Relaxed structures: TbFCl2

In TbFCl2, every Tb atom was replaced by La or Lu. Each began in the structure of TbFCl2, and the atoms and the lattice relaxed within its symmetry.

TbFCl2 (C2/c), spin-polarized, relaxed in PBEsol (our DFT code):
{"group": "C2/c", "cell": {"a": 8.8, "b": 5.814, "c": 6.767, "beta": 109.66}, "sites": [["Cl", "8f", 0.1889, 0.4684, 0.6083], ["F", "4a", 0, 0, 0], ["Tb", "4e", 0, 0.2341, 0.25]]}

TbFCl2 (C2/c), spin-polarized, relaxed in HSE06 (VASP):
{"group": "C2/c", "cell": {"a": 8.903, "b": 5.903, "c": 6.83, "beta": 109.24}, "sites": [["Cl", "8f", 0.1873, 0.4656, 0.6094], ["F", "4a", 0, 0, 0], ["Tb", "4e", 0, 0.2322, 0.25]]}

LaFCl2 (C2/c), relaxed in PBEsol (our DFT code):
{"group": "C2/c", "cell": {"a": 9.12, "b": 6.155, "c": 7.048, "beta": 108.88}, "sites": [["Cl", "8f", 0.1876, 0.4582, 0.6155], ["F", "4a", 0, 0, 0], ["La", "4e", 0, 0.2355, 0.25]]}

LaFCl2 (C2/c), relaxed in HSE06 (our DFT code):
{"group": "C2/c", "cell": {"a": 9.213, "b": 6.241, "c": 7.116, "beta": 108.51}, "sites": [["Cl", "8f", 0.186, 0.4563, 0.6159], ["F", "4a", 0, 0, 0], ["La", "4e", 0, 0.2323, 0.25]]}

LuFCl2 (C2/c), relaxed in HSE06 (our DFT code):
{"group": "C2/c", "cell": {"a": 8.751, "b": 5.757, "c": 6.664, "beta": 109.11}, "sites": [["Cl", "8f", 0.1867, 0.4675, 0.608], ["F", "4a", 0, 0, 0], ["Lu", "4e", 0, 0.2312, 0.25]]}

LaFCl2 (C2/c), held on the lattice of TbFCl2, relaxed in PBEsol (our DFT code):
{"group": "C2/c", "cell": {"a": 8.8, "b": 5.814, "c": 6.767, "beta": 109.65}, "sites": [["Cl", "8f", 0.2016, 0.4958, 0.5962], ["F", "4a", 0, 0, 0], ["La", "4e", 0, 0.2503, 0.25]]}

LaFCl2 (C2/c), held on the lattice of TbFCl2, relaxed in HSE06 (our DFT code):
{"group": "C2/c", "cell": {"a": 8.897, "b": 5.916, "c": 6.823, "beta": 109.08}, "sites": [["Cl", "8f", 0.1985, 0.4891, 0.5984], ["F", "4a", 0, 0, 0], ["La", "4e", 0, 0.2459, 0.25]]}
